Cu2ScAlS3Se (P1)

Cu2ScAlS3Se was built from Cu2InAlS3Se (P1) by replacing In by Sc.

The geometry is from r2SCAN (500 eV cutoff). Values from the hybrid HSE06, PBEsol and the hybrid PBEsol0+SOC follow a separate relaxation.

Computing times, on virtual CPUs of a shared AMD EPYC server
Method | k-points | One run
r2SCAN | 5×5×5 | 2.7 min on 1 CPU
PBEsol | 5×5×5 | 87 s on 1 CPU
HSE06 | 3×3×3 | 1.8 min on 1 CPU
PBEsol0+SOC | 3×3×3 | 3.6 min on 8 CPUs
One run is the wall time to compute the 8-atom cell from scratch, at fixed geometry with those k-points, plus any analysis of its bands, orbitals and charges, which differs between methods. Semilocal runs correct the energies, forces and stresses of HSE06 and PBEsol0+SOC for a coarse k-mesh, and a single run's time leaves them out.

The formation energy's elemental references include the S8 molecule. PBEsol0 is a global hybrid on PBEsol. The HSE06 k-mesh is coarse, which can put its gap about 0.05 eV off.

The crystal is triclinic (P1). Its primitive cell in fractional coordinates:
a, b, c = 5.356, 5.456, 6.677 Å; α, β, γ = 113.2°, 112.53°, 90.79°
Al 0.4753 0.5123 0.9895
S 0.1296 0.6526 0.7636
S 0.3405 0.3897 0.226
S 0.8535 0.8499 0.2269
Cu 0.9938 0.0087 0.0072
Cu 0.2091 0.7323 0.4799
Se 0.5966 0.1256 0.7419
Sc 0.7455 0.2671 0.4733

Sc has 3 S at 2.45 to 2.46 and 1 Se at 2.57 Å; Al has 3 S at 2.26 to 2.27 and 1 Se at 2.39 Å; Cu has 3 S at 2.28 to 2.33 and 1 Se at 2.47 Å.

Property | Method and value
Band gap (eV) | r2SCAN gives 1.76, HSE06 gives 2.72, PBEsol gives 1.51, PBEsol0+SOC gives 3.35
Formation energy (eV/atom) | r2SCAN gives −1.118, HSE06 gives −1.125, PBEsol gives −0.950
Volume per atom (Å³) | r2SCAN gives 20.31, HSE06 gives 20.71, PBEsol gives 19.70, PBEsol0+SOC gives 20.02
Mean static permittivity | PBEsol gives 11.6
Bulk modulus (GPa) | PBEsol gives 63
Harmonic-mean electron mass (m_e) | r2SCAN gives 0.856, PBEsol gives 0.786

In r2SCAN the gap is indirect; the valence edge is mainly Cu d and S p; the conduction edge is mainly Sc d.

At 0 K, r2SCAN finds no imaginary vibration at the zone centre.